Computed properties of YScInN3 (P4/nmm)

The starting structure is that of ScN (Fm-3m), with 1/3 of the Sc replaced by Y and 1/3 of the Sc replaced by In in one ordered arrangement.

We optimised the atoms and lattice with plane-wave r2SCAN in our DFT code, keeping the symmetry. We then ran the hybrid HSE06 (our DFT code) on the result. For comparison we relaxed it with PBEsol (our DFT code).

Computing times, on virtual CPUs of a shared Intel Xeon server
Method | k-points | One run
r2SCAN (our DFT code) | 7×7×2 | 56 s on 1 CPU
r2SCAN (VASP) | 7×7×2 | not given
PBEsol (our DFT code) | 7×7×2 | 43 s on 1 CPU
MS0 (VASP) | 7×7×2 | not given
r2SCAN (our DFT code, second run) | 7×7×2 | 42 s on 1 CPU
HSE06 (our DFT code) | 5×5×2 | 2.1 min on 1 CPU
sX-LDA (VASP) | 4×4×1 | not given
HSE06 (VASP) | 4×4×1 | not given
One run is the wall time to compute the 12-atom cell from scratch, at fixed geometry with those k-points, plus any analysis of its bands, orbitals and charges, which differs between methods. Semilocal runs correct the energies, forces and stresses of HSE06 (our DFT code) for a coarse k-mesh, and a single run's time leaves them out.

The HSE06 k-mesh is coarse, which can put its gap about 0.1 eV off.

The crystal is tetragonal (P4/nmm). Its primitive cell in JSON:
{"lattice_angstrom": [[3.3364, 0.0, 0.0], [0.0, 3.3364, 0.0], [0.0, 0.0, 13.991]], "species": ["N", "N", "N", "N", "N", "N", "Sc", "Sc", "Y", "Y", "In", "In"], "fractional": [[0.5, 0.0, 0.0764], [0.0, 0.5, 0.2379], [0.5, 0.0, 0.4135], [0.0, 0.5, 0.5865], [0.5, 0.0, 0.7621], [0.0, 0.5, 0.9236], [0.5, 0.0, 0.9212], [0.0, 0.5, 0.0788], [0.0, 0.5, 0.4089], [0.5, 0.0, 0.5911], [0.5, 0.0, 0.2401], [0.0, 0.5, 0.7599]]}

Property | Method and value
Band gap (eV) | r2SCAN gives 0.89, HSE06 gives 1.65, PBEsol gives 0.40
Formation energy (eV/atom) | r2SCAN gives −1.314, PBEsol gives −1.193
Volume per atom (Å³) | r2SCAN gives 12.98, PBEsol gives 12.76
Bulk modulus (GPa) | PBEsol gives 180

In r2SCAN the gap is direct; the valence edge is mainly N p; the conduction edge is mainly Sc d.

At 0 K, PBEsol finds no imaginary vibration at the zone centre.